Relaxed structures: SiC

The amount of Bi in SiC was varied, by putting it in place of one Si atom (site 2 of 7) in cells of 42 and 14 atoms. In each cell the atoms and the lattice relaxed.

Bi substituting for Si (site 2 of 7) in SiC (R3m), 4.76% Bi, spin-polarized, relaxed in PBEsol:
42
Lattice="4.6688 -2.6955 -0.0004 4.6673 2.693 -0.0002 -1.5576 0.8993 17.7921" pbc="T T T"
Si 6.223 -0.001 0.019
Si 3.113 0 0.066
Si 4.667 2.692 0.066
C 4.674 -0.897 0.662
C 3.103 1.8 0.662
C 6.224 1.788 0.662
Si 4.674 -0.898 2.556
Si 3.108 1.798 2.556
Si 6.225 1.789 2.556
C 3.116 -1.797 3.171
C 1.557 0.895 3.172
C 4.667 0.898 3.166
Si 3.113 -1.796 5.07
Si 1.555 0.897 5.07
Si 4.666 0.898 5.062
C 4.669 -0.894 5.689
C 3.114 1.794 5.689
C 6.219 1.792 5.689
Si 4.667 -0.891 7.575
Si 3.116 1.793 7.575
Si 6.216 1.791 7.575
C -0.001 0.018 8.196
C 3.096 -0.01 8.195
C 6.239 -0.01 8.196
Si -0.002 0.035 10.073
Si 3.081 -0.016 10.073
Si 6.252 -0.018 10.073
C 4.667 0.898 10.506
C 3.111 -1.796 10.785
C 1.554 0.898 10.786
Si 3.111 -1.796 12.703
Si 1.554 0.898 12.703
Bi 4.667 0.897 12.705
C 4.667 -1.171 13.456
C 1.791 -0.762 13.456
C 2.875 1.932 13.455
Si 4.668 -0.952 15.341
Si 1.601 -0.872 15.341
Si 3.066 1.822 15.341
C 4.667 0.897 15.865
C 3.112 -1.797 15.979
C 1.555 0.898 15.979

Bi substituting for Si (site 2 of 7) in SiC (R3m), 14.3% Bi, spin-polarized, relaxed in r2SCAN:
14
Lattice="-3.15 0 0 1.575 -2.728 0 1.575 0.9093 19.699" pbc="T T T"
Si 0 0 0.392
C -1.575 -0.909 1.009
Si -1.575 -0.909 2.897
C 0 -1.819 3.512
Si 0 -1.819 5.407
C -1.575 -0.909 6.028
Si -1.575 -0.909 7.921
C 0 0 8.521
Si 0 0 10.46
C 0 -1.819 10.876
Bi 0 -1.819 14.534
C 1.575 -0.909 15.744
Si 1.575 -0.909 17.588
C 0 -1.819 18.202

Bi substituting for Si (site 2 of 7) in SiC (R3m), 14.3% Bi, spin-polarized, relaxed in PBEsol:
14
Lattice="-3.1465 0 0 1.5732 -2.7249 0 1.5732 0.9083 19.3101" pbc="T T T"
Si 0 0 0.335
C -1.573 -0.908 0.946
Si -1.573 -0.908 2.839
C 0 -1.817 3.447
Si 0 -1.817 5.346
C -1.573 -0.908 5.961
Si -1.573 -0.908 7.859
C 0 0 8.452
Si 0 0 10.395
C 0 -1.817 10.82
Bi 0 -1.817 14.072
C 1.573 -0.908 15.294
Si 1.573 -0.908 17.143
C 0 -1.817 17.751

Bi substituting for Si (site 2 of 7) in SiC (R3m), 14.3% Bi, spin-polarized, relaxed in r2SCAN+D4:
14
Lattice="-3.143 0 0 1.5715 -2.7219 0 1.5715 0.9073 19.4486" pbc="T T T"
Si 0 0 0.358
C -1.572 -0.907 0.973
Si -1.572 -0.907 2.858
C 0 -1.815 3.47
Si 0 -1.815 5.362
C -1.572 -0.907 5.98
Si -1.572 -0.907 7.87
C 0 0 8.469
Si 0 0 10.403
C 0 -1.815 10.824
Bi 0 -1.815 14.261
C 1.572 -0.907 15.469
Si 1.572 -0.907 17.31
C 0 -1.815 17.921
